Magnetic moments of Ni2CrGa3O8 (P1)

The starting structure is that of Zn2Cr3FeO8 (R-3m), with Zn replaced by Ni, Fe replaced by Cr, and Cr replaced by Ga.

Method
VASP relaxed the atoms and the lattice in PBE+U, with PBE PAW potentials (O, Cr_pv, Ni_pv, Ga_d), a 520 eV cutoff, Gaussian smearing of 0.05 eV, U = 3.7 eV on Cr d, U = 6.2 eV on Ni d and 4×4×4 k-points along the computed cell's own vectors. r2SCAN was run once at that geometry, with no U, from the same starting spins. Its potential for Cr has the 3p shell in the core. The spins are collinear and spin–orbit coupling is left out, so no moment has an orbital part. An atom's moment is the part within a sphere round it, so the atoms' moments needn't add up to the cell's. In a test, such moments on V to Ni lay typically 0.2 to 0.4 μB from measured ordered moments. In a test, a search of spin orders like the one below ended with antiparallel spins for three in four known antiferromagnets, and with parallel ones for seven in eight ferromagnets.

Computing times, on virtual CPUs of a shared server
Method | k-points | Work | Runs | Total CPU time
PBE+U (VASP) | 4×4×4 | 1 cell of 28 atoms, relaxed | 14 | 24 h
r2SCAN (VASP) | 4×4×4 | 1 cell of 28 atoms, fixed geometry | 1 | 5.7 h
A total includes any relaxation, mostly from another method's geometry, and further runs for band edges, spin states, other properties or references, whose cells and meshes can differ.

The relaxed crystal lies within 0.1 Å of the higher symmetry Cc. In a test of crystals so near a higher symmetry, about one in twenty had stopped over 1 meV per atom short of its minimum. The PBE+U formation energy is against the pure elements, each relaxed by the same method but with no U on Cr or Ni. It includes the fitted corrections of Wang et al. (2021) that the Materials Project uses: −0.687 eV for each O, −1.999 eV for each Cr and −2.541 eV for each Ni. In a test on known compounds, such values lay typically 0.05 eV per atom from measured enthalpies, and over 0.18 in one case of ten. It doesn't show whether the crystal is stable against other compounds.

Structure
The crystal is triclinic (P1). Its 28-atom cell in fractional coordinates:
a, b, c = 6.002, 5.988, 10.387 Å; α, β, γ = 72.76°, 107.13°, 120.46°
O 0.3828 0.639 0.1069
O 0.1277 0.8664 0.3901
O 0.147 0.4062 0.8856
O 0.603 0.8634 0.8795
O 0.1442 0.8628 0.8794
O 0.3578 0.0963 0.6177
O 0.9024 0.6331 0.62
O 0.3475 0.6364 0.6195
O 0.8593 0.1158 0.6066
O 0.6337 0.3739 0.8899
O 0.6372 0.8962 0.38
O 0.0929 0.3525 0.3849
O 0.6388 0.3569 0.3792
O 0.867 0.5988 0.1195
O 0.4046 0.1415 0.1183
O 0.8613 0.1505 0.1192
Cr 0.2513 0.7514 0.75
Cr 0.7486 0.2485 0.2499
Ni 0.0611 0.9412 0.1848
Ni 0.4293 0.5578 0.3101
Ni 0.5601 0.4405 0.6847
Ni 0.9426 0.0713 0.81
Ga 0.9939 0.494 0.4996
Ga 0.494 0.9955 0.4978
Ga 0.9946 0.9927 0.4996
Ga 0.5047 0.006 0.9978
Ga 0.0055 0.5067 0.9999
Ga 0.5065 0.5051 0.9994

Spin moments in μB, in the same order of atoms:
PBE+U: 0.02 0.02 −0.03 −0.05 −0.04 −0.05 −0.04 −0.03 −0.02 −0.02 0.05 0.03 0.04 0.04 0.04 0.03 2.95 −2.95 1.82 1.81 −1.82 −1.81 0.00 0.00 0.00 0.00 0.00 0.00
r2SCAN: 0.04 0.04 −0.03 −0.07 −0.06 −0.06 −0.05 −0.04 −0.04 −0.04 0.07 0.03 0.06 0.06 0.06 0.03 2.88 −2.88 1.70 1.69 −1.70 −1.69 0.00 0.00 0.00 0.00 0.00 0.00

Results
Net spin moment of the 28-atom cell: PBE+U gives 0.00 μB, r2SCAN gives 0.02 μB
Formation energy: PBE+U gives −1.961 eV/atom
Volume: PBE+U gives 10.81 Å³ per atom

In PBE+U the state given has antiparallel spins that cancel, and a gap at the computed k-points. Its spins started with sizes of 4 μB on Cr and 3 μB on Ni. The cell was doubled to hold this order. The crystal was first relaxed from a start with parallel spins, and two other patterns of signs were then tried at that geometry. The lower lay 19 meV per atom of Cr or Ni below the first state, so it was relaxed in its turn and was taken further. The first had parallel spins, with a net moment of 14.00 μB for this cell. An order that wasn't tried may lie lower. While the symmetry was kept, the lowest of these states had partly filled d levels and no gap. So it was relaxed again with no symmetry, which lets the d orbitals fill otherwise. That lowered it by 158 meV per atom, and gave the structure and values here. The orders weren't compared again. Any distortions of under 0.02 Å were then averaged out. The crystal started in the space group R-3m and ended in P1. That change may belong to this one state at 0 K, and need not be seen in a sample.